Relaxed structures: Ag3Cu3Al2

In Ag3Cu3Al2, every Ag atom was replaced by Co, Ru or Pt. Each began in the structure of Ag3Cu3Al2, and the atoms and the lattice relaxed within its symmetry.

Ru3Cu3Al2 (R-3m), held on the lattice of Ag3Cu3Al2, relaxed in PBEsol:
{"group": "R-3m", "cell": {"a": 4.302, "c": 21.19}, "sites": [["Al", "6c", 0, 0, 0.2431], ["Cu", "3a", 0, 0, 0], ["Cu", "6c", 0, 0, 0.1168], ["Ru", "3b", 0, 0, 0.5], ["Ru", "6c", 0, 0, 0.3741]]}
